Relaxed structures from a DFT study of Bi on La's site in La2O3 (P-3m1)

They can include metastable forms and reference structures, such as a clean host or a free molecule. Learned potentials proposed many of the starting structures, and made any amorphous part.

A periodic cell (BiLa23O36, charge +2), relaxed in DD-RSH-CAM:
60
Lattice="7.8705 0 -6.1266 -3.9353 6.8161 -6.1266 3.9353 6.8161 6.1266" pbc="T T T"
O 5.922 5.678 -8.378
O 1.856 5.771 -8.304
La 3.836 4.645 -7.714
La 5.864 7.854 -7.558
La 1.904 8.036 -7.56
O 3.936 9.086 -7.254
O 2.094 3.43 -6.164
O 7.848 0.486 -6.07
O 6.335 3.185 -6.069
O 4.08 6.473 -6.075
O 7.839 6.56 -6.108
O -0.207 6.974 -6.109
O 6.127 10.518 -6.075
Bi 7.87 2.272 -4.878
La 3.935 9.088 -4.664
La 3.973 2.242 -4.635
La 2.074 5.596 -4.641
La -1.962 5.729 -4.636
La 5.985 5.663 -4.606
La -0.054 9.026 -4.606
La 7.892 9.22 -4.641
La 5.878 12.575 -4.605
O 0.002 4.58 -4.105
O 4.058 4.491 -3.97
O 1.999 7.916 -4.032
O 5.918 7.996 -4.032
O 3.891 11.351 -4.032
O 7.856 11.492 -3.972
O 6.275 1.389 -3.837
O 7.904 4.093 -3.835
O -2.374 8.147 -3.837
O -0.001 2.273 -2.413
O 3.923 2.256 -2.25
O 9.829 5.697 -2.252
O 2.022 5.604 -2.218
O 6.039 5.732 -2.178
O -0.025 8.946 -2.18
O 7.912 9.172 -2.219
O 1.874 12.489 -2.218
O 3.937 9.088 -2.127
La 1.932 1.147 -1.646
La 0.008 4.508 -1.645
La 4.075 4.58 -1.586
La 2.001 7.864 -1.577
La 5.966 8.027 -1.577
La 9.867 7.976 -1.645
La -0.038 11.223 -1.588
La 3.84 11.375 -1.578
La 7.974 4.556 -1.43
O 3.895 6.698 -0.039
O 8.111 6.915 0.017
O 1.885 10.318 -0.04
O 1.558 3.145 0.057
O 5.536 3.453 0.05
La 3.936 9.089 1.398
La 5.779 5.628 1.485
La 1.922 5.66 1.491
O 1.939 7.935 2.022
O 5.931 7.931 2.022
O 3.828 4.465 2.155

A periodic cell (BiLa23O36, charge +1, net moment 1 μB), relaxed in DD-RSH-CAM:
60
Lattice="7.8705 0 -6.1266 -3.9353 6.8161 -6.1266 3.9353 6.8161 6.1266" pbc="T T T"
O 5.912 5.741 -8.374
O 3.937 9.088 -8.378
O 1.942 5.755 -8.317
La 3.944 4.537 -7.653
La 5.905 7.921 -7.564
La 1.942 7.967 -7.564
O 5.725 3.582 -6.22
O 2.016 3.423 -6.107
O 7.805 6.79 -6.09
O 0.011 6.886 -6.09
O 3.987 6.885 -6.133
O 2.004 10.145 -6.133
O 5.818 10.233 -6.133
La 3.906 2.338 -4.649
La -2.008 5.619 -4.649
La 1.926 5.679 -4.567
La 5.872 5.676 -4.613
La 0.015 9.115 -4.613
La 3.937 9.088 -4.571
La 7.894 9.052 -4.567
La 5.923 12.469 -4.613
Bi 7.873 2.272 -4.354
O 6.067 1.247 -4.049
O 7.888 4.347 -4.048
O -0.027 4.53 -3.962
O -2.144 8.035 -4.047
O 3.908 4.576 -3.941
O 5.899 7.945 -3.938
O 1.966 7.96 -3.938
O 7.858 11.319 -3.942
O 3.945 11.358 -3.939
O 3.984 2.235 -2.247
O 1.923 5.693 -2.164
O 5.982 5.666 -2.188
O 9.783 5.657 -2.247
O -0.049 9.028 -2.19
O 7.883 9.043 -2.165
O 2.003 12.528 -2.165
O 0.001 2.272 -2.142
O 3.937 9.088 -2.125
La 1.983 1.176 -1.498
La -0.042 4.537 -1.497
La 3.927 4.541 -1.527
La 5.912 7.937 -1.531
La 9.867 7.919 -1.499
La 1.953 7.952 -1.531
La 0.003 11.371 -1.525
La 3.946 11.374 -1.533
La 7.898 4.559 -1.437
O 2.205 3.474 -0.094
O -0.056 13.395 -0.095
O 3.927 6.766 0.019
O 7.93 6.771 0.036
O 1.932 10.257 0.019
La 2.042 5.673 1.477
La 3.936 9.086 1.533
La 5.925 5.716 1.561
O 3.978 4.55 2.185
O 1.993 7.931 2.165
O 5.909 7.982 2.164

A periodic cell (BiLa23O36), relaxed in DD-RSH-CAM:
60
Lattice="7.8705 0 -6.1266 -3.9353 6.8161 -6.1266 3.9353 6.8161 6.1266" pbc="T T T"
O 3.937 9.1 -8.427
O 1.947 5.724 -8.304
O 5.911 5.716 -8.332
La 3.944 4.544 -7.635
La 5.909 7.945 -7.624
La 1.955 7.964 -7.62
O 5.689 3.572 -6.195
O 3.943 6.904 -6.153
O 2.031 10.189 -6.153
O 5.831 10.202 -6.155
O 1.967 3.425 -6.116
O 7.842 6.808 -6.106
O -0.003 6.862 -6.107
La 3.936 2.322 -4.614
La -2 5.666 -4.615
La 1.931 5.699 -4.58
La 5.889 5.67 -4.602
La -0.006 9.12 -4.602
La 3.936 9.098 -4.595
La 7.882 9.064 -4.579
La 5.925 12.499 -4.603
Bi 7.873 2.284 -4.43
O 5.983 1.193 -3.984
O 7.88 4.468 -3.982
O -2.048 8.001 -3.983
O -0.017 4.543 -3.941
O 3.905 4.584 -3.935
O 5.901 7.949 -3.947
O 1.962 7.971 -3.945
O 7.861 11.329 -3.934
O 3.944 11.373 -3.947
O 3.96 2.264 -2.206
O 1.933 5.709 -2.17
O 5.942 5.691 -2.174
O 9.817 5.683 -2.203
O -0.021 9.064 -2.176
O 3.936 9.099 -2.159
O 7.874 9.062 -2.17
O 2.001 12.532 -2.172
O 0 2.284 -2.122
La 1.985 1.166 -1.497
La -0.019 4.562 -1.496
La 3.919 4.553 -1.511
La 7.883 4.569 -1.498
La 9.844 7.944 -1.5
La 1.961 7.968 -1.523
La 5.904 7.957 -1.523
La 0.013 11.38 -1.508
La 3.94 11.374 -1.521
O 2.214 3.526 -0.063
O -0.019 13.377 -0.066
O 3.942 6.826 0.007
O 7.904 6.816 0.02
O 1.964 10.229 0.012
La 2.008 5.676 1.511
La 5.928 5.726 1.547
La 3.936 9.095 1.539
O 3.978 4.568 2.193
O 1.984 7.952 2.185
O 5.906 7.987 2.186

A periodic cell (BiLa23O36, charge -1, net moment 1 μB), relaxed in DD-RSH-CAM:
60
Lattice="7.8705 0 -6.1266 -3.9353 6.8161 -6.1266 3.9353 6.8161 6.1266" pbc="T T T"
O 1.956 5.68 -8.359
O 5.942 5.716 -8.315
La 1.93 7.9 -7.657
La 5.969 7.945 -7.658
La 3.948 4.526 -7.639
O 3.937 9.088 -7.407
O 5.669 3.507 -6.192
O 0.032 6.812 -6.18
O 3.904 6.526 -6.052
O 6.171 10.343 -6.053
La 3.934 9.088 -4.761
La 3.93 2.267 -4.619
Bi 7.873 2.274 -4.649
La 5.822 5.638 -4.646
La -1.962 5.676 -4.619
La 1.972 5.673 -4.633
La 7.876 9.095 -4.633
La 0.004 9.177 -4.647
La 5.982 12.447 -4.647
O 1.985 7.983 -4.057
O 5.867 7.951 -4.057
O 3.955 11.329 -4.059
O 5.962 1.156 -4.004
O -0.009 4.529 -3.959
O 7.859 4.492 -4.004
O -2.012 7.987 -4.003
O 3.892 4.488 -3.91
O 7.939 11.348 -3.908
O 3.948 2.219 -2.191
O 0.001 2.271 -2.196
O 1.929 5.721 -2.21
O 5.906 5.692 -2.23
O 9.788 5.695 -2.19
O 7.855 9.034 -2.21
O 0.007 9.079 -2.234
O 3.935 9.089 -2.232
O 2.024 12.509 -2.213
La 1.98 7.971 -1.583
La 5.88 7.954 -1.582
La 3.946 11.34 -1.585
La 1.958 1.127 -1.521
La 0.012 4.539 -1.52
La 3.913 4.541 -1.513
La 7.844 4.603 -1.533
La 9.836 7.964 -1.521
La 0.01 11.38 -1.513
O 2.168 3.559 -0.066
O -0.011 6.849 -0.055
O 7.852 6.791 -0.054
O 0.035 13.374 -0.066
O 3.926 6.845 -0.033
O 1.996 10.217 -0.034
O 5.883 10.203 -0.035
O 5.667 3.578 0.072
La 1.967 5.689 1.507
La 5.895 5.68 1.492
La 3.936 9.087 1.495
O 3.91 4.608 2.214
O 1.985 7.95 2.168
O 5.897 7.967 2.167

A periodic cell (BiLa23O36, charge -2), relaxed in DD-RSH-CAM:
60
Lattice="7.8705 0 -6.1266 -3.9353 6.8161 -6.1266 3.9353 6.8161 6.1266" pbc="T T T"
O 1.973 5.683 -8.413
O 5.943 5.731 -8.301
La 1.971 7.891 -7.729
La 5.953 7.984 -7.736
La 3.936 4.509 -7.644
O 3.936 9.085 -7.087
O 5.57 3.546 -6.193
O 0.149 6.77 -6.234
O 3.841 6.449 -6.059
O 6.264 10.33 -6.062
La 5.777 5.649 -4.685
La 3.936 9.089 -4.733
La 0.033 9.209 -4.686
La 5.993 12.408 -4.686
La 3.901 2.292 -4.615
La -1.967 5.631 -4.618
La 1.947 5.689 -4.632
La 7.87 9.066 -4.635
Bi 7.877 2.28 -4.485
O 5.869 1.101 -4.119
O 7.857 4.614 -4.135
O -1.91 7.926 -4.129
O 5.856 7.946 -4.039
O 1.987 7.994 -4.038
O 3.964 11.324 -4.039
O -0.018 4.511 -3.929
O 3.862 4.49 -3.899
O 7.952 11.322 -3.901
O 5.904 5.671 -2.282
O -0.007 9.092 -2.288
O 3.96 2.209 -2.175
O 0 2.271 -2.166
O 1.885 5.733 -2.184
O 9.773 5.689 -2.179
O 7.865 8.99 -2.188
O 3.936 9.088 -2.168
O 2.055 12.541 -2.189
La 7.821 4.566 -1.613
La 5.883 7.92 -1.584
La 1.949 7.986 -1.585
La 3.973 11.359 -1.584
La 1.956 1.139 -1.469
La 0.002 4.532 -1.469
La 3.905 4.558 -1.517
La 9.844 7.959 -1.471
La 0.027 11.378 -1.521
O 2.253 3.62 -0.065
O 7.762 6.718 -0.101
O -0.033 6.972 -0.111
O 0.047 13.272 -0.068
O 3.944 6.848 -0.028
O 1.988 10.201 -0.029
O 5.872 10.215 -0.03
O 5.634 3.664 0.065
La 2.01 5.705 1.507
La 5.922 5.692 1.492
La 3.937 9.087 1.515
O 3.929 4.634 2.222
O 2.004 7.953 2.196
O 5.887 7.983 2.195

A periodic cell (BiLa23O36, charge -3, net moment 1 μB), relaxed in DD-RSH-CAM:
60
Lattice="7.8705 0 -6.1266 -3.9353 6.8161 -6.1266 3.9353 6.8161 6.1266" pbc="T T T"
O 1.942 5.582 -8.306
O 5.96 5.664 -8.151
La 6.043 7.992 -7.726
La 3.916 4.447 -7.62
La 1.926 7.812 -7.62
O 3.944 8.955 -7.188
O 5.397 3.286 -6.218
O 0.037 6.688 -6.178
O 6.154 10.408 -6.123
O 3.793 6.364 -5.975
O 7.828 4.866 -5.192
La 5.69 5.624 -4.676
La 3.915 9.072 -4.729
La 7.882 9.097 -4.664
La -0.046 9.209 -4.665
La -1.939 5.65 -4.571
La 1.928 5.651 -4.586
La 6.001 12.47 -4.6
La 4.016 2.196 -4.517
Bi 7.909 2.783 -4.448
O 5.835 7.917 -4.099
O 1.958 7.98 -4.095
O 3.967 11.311 -4.049
O -0.025 4.497 -3.94
O -1.822 7.81 -3.946
O 7.954 11.358 -3.895
O 5.874 0.992 -3.811
O 3.843 4.449 -3.845
O 6.026 5.657 -2.287
O 9.653 5.687 -2.284
O 7.811 8.97 -2.264
O 0.04 9.19 -2.349
O 3.956 9.058 -2.239
O 2.028 12.52 -2.191
O 3.962 2.181 -2.074
O 0.001 2.257 -2.148
O 1.92 5.735 -2.139
La 5.887 7.921 -1.598
La 1.925 8.03 -1.603
La -0.043 11.428 -1.558
La 3.965 4.525 -1.498
La 9.818 7.96 -1.474
La 3.927 11.31 -1.544
La 1.931 1.13 -1.43
La 0.046 4.491 -1.425
La 7.862 4.481 -1.38
O 0.069 7.372 -0.214
O -0.065 13.314 -0.18
O 2.347 3.521 -0.131
O 2.012 10.201 -0.057
O 4.002 6.849 0.003
O 7.872 6.803 0.016
O 5.794 10.147 -0.041
O 5.753 3.693 0.065
La 5.938 5.713 1.538
La 2.051 5.764 1.458
La 3.98 9.082 1.519
O 3.935 4.68 2.177
O 2.015 7.985 2.18
O 5.905 7.981 2.252

A periodic cell (BiLa23O36, charge -4), relaxed in DD-RSH-CAM:
60
Lattice="7.8705 0 -6.1266 -3.9353 6.8161 -6.1266 3.9353 6.8161 6.1266" pbc="T T T"
O 1.953 5.644 -8.426
O 5.956 5.63 -8.091
La 2.018 7.894 -7.752
La 3.885 4.481 -7.651
La 6.04 7.963 -7.73
O 4.007 9.028 -7.101
O 5.184 3.18 -6.341
O 0.074 6.633 -6.234
O 3.736 6.408 -6.056
O 6.319 10.306 -6.051
La 3.917 9.082 -4.787
La 7.863 9.025 -4.684
La 6.048 12.384 -4.69
La 3.952 2.223 -4.558
La -1.916 5.631 -4.567
La 5.721 5.581 -4.64
La 1.914 5.699 -4.648
La -0.021 9.212 -4.638
Bi 7.415 2.787 -4.249
O 5.818 7.884 -4.155
O 5.848 0.934 -4.056
O 1.951 8.016 -4.088
O 4 11.336 -4.135
O 3.793 4.464 -3.912
O 7.907 5.115 -3.913
O -1.554 7.713 -3.872
O 7.97 11.314 -3.906
O 0.014 4.484 -3.846
O 7.763 8.96 -2.356
O 3.94 9.091 -2.271
O 2.074 12.504 -2.272
O 1.948 5.75 -2.214
O 5.811 5.732 -2.242
O 0.077 9.164 -2.241
O 3.943 2.143 -2.079
O 0.003 2.269 -2.067
O 9.848 5.726 -2.022
La 7.799 4.599 -1.596
La 5.856 7.94 -1.604
La 1.983 7.994 -1.592
La 3.968 11.344 -1.595
La 3.937 4.488 -1.541
La 9.749 8.035 -1.481
La 0.06 11.402 -1.508
La 1.926 1.056 -1.434
La 0.125 4.542 -1.445
O 0.127 7.013 -0.18
O 2.244 3.705 -0.094
O 7.685 6.831 -0.107
O 5.746 10.197 -0.065
O 0.31 13.279 -0.069
O 5.683 3.673 0.049
O 3.944 6.926 0.01
O 2.09 10.18 -0.041
La 5.942 5.705 1.462
La 2.062 5.757 1.535
La 3.96 9.097 1.531
O 3.952 4.644 2.223
O 2.027 7.99 2.225
O 5.865 7.968 2.245

A periodic cell (BiLa23O36, charge -1, atomic moments summing to 0.8 μB), relaxed in r2SCAN:
60
Lattice="7.8705 0 -6.1266 -3.9353 6.8161 -6.1266 3.9353 6.8161 6.1266" pbc="T T T"
O 1.95 5.685 -8.337
O 5.941 5.702 -8.31
La 3.945 4.53 -7.623
La 1.922 7.918 -7.643
La 5.955 7.929 -7.643
O 3.936 9.088 -7.421
O 5.688 3.519 -6.178
O 0.031 6.82 -6.165
O 3.923 6.558 -6.052
O 6.131 10.346 -6.052
La 3.933 9.088 -4.75
La 3.921 2.27 -4.624
Bi 7.872 2.275 -4.645
La 5.837 5.649 -4.645
La -1.959 5.667 -4.624
La 1.973 5.671 -4.629
La 7.878 9.098 -4.63
La 0.005 9.16 -4.645
La 5.964 12.454 -4.645
O 5.945 1.152 -3.999
O -0.001 4.528 -3.951
O 7.864 4.506 -3.996
O -2.002 7.974 -3.997
O 1.985 7.975 -4.032
O 5.875 7.958 -4.034
O 3.944 11.332 -4.034
O 3.9 4.502 -3.906
O 7.925 11.35 -3.906
O 3.936 2.228 -2.186
O 0 2.272 -2.186
O 1.928 5.712 -2.188
O 5.912 5.694 -2.207
O 9.801 5.701 -2.185
O 7.865 9.041 -2.189
O 0.004 9.072 -2.21
O 3.936 9.088 -2.193
O 2.014 12.517 -2.191
La 1.978 7.961 -1.559
La 5.894 7.959 -1.561
La 3.937 11.348 -1.561
La 1.955 1.139 -1.487
La 0.005 4.532 -1.486
La 3.917 4.544 -1.496
La 7.864 4.601 -1.517
La 9.846 7.961 -1.487
La 0.009 11.375 -1.497
O 2.165 3.541 -0.053
O 0.015 13.389 -0.055
O -0.016 6.84 -0.04
O 3.926 6.832 -0.008
O 7.859 6.791 -0.038
O 1.984 10.225 -0.01
O 5.896 10.21 -0.009
O 5.685 3.546 0.075
La 1.972 5.695 1.504
La 5.892 5.681 1.497
La 3.935 9.087 1.498
O 3.915 4.595 2.219
O 1.981 7.958 2.177
O 5.892 7.962 2.175
